Relaxed structures: SnO

Hydrostatic pressure was applied to SnO. The atoms and the lattice relaxed at each pressure.

SnO (Cmc21), at 1.5 GPa, relaxed in PBE+D3(BJ) (VASP):
{"group": "Cmc2_1", "cell": {"a": 4.594, "b": 5.004, "c": 11.615}, "sites": [["O", "4a", 0, 0.019, 0.8203], ["O", "4a", 0, 0.482, 0.9505], ["Sn", "4a", 0, 0.0579, 0.0058], ["Sn", "4a", 0, 0.443, 0.765]]}

SnO (Cmc21), at 3 GPa, relaxed in PBE+D3(BJ) (VASP):
{"group": "Cmc2_1", "cell": {"a": 4.6, "b": 4.892, "c": 11.445}, "sites": [["O", "4a", 0, 0.0139, 0.8196], ["O", "4a", 0, 0.4865, 0.9511], ["Sn", "4a", 0, 0.0506, 0.0077], ["Sn", "4a", 0, 0.4498, 0.7631]]}

SnO (started in Cmc21), at 6 GPa, relaxed in PBE+D3(BJ) (VASP):
{"group": "Cmce", "cell": {"a": 4.566, "b": 4.867, "c": 11.124}, "sites": [["O", "8f", 0, 0.1769, 0.1837], ["Sn", "8f", 0, 0.2458, 0.3749]]}
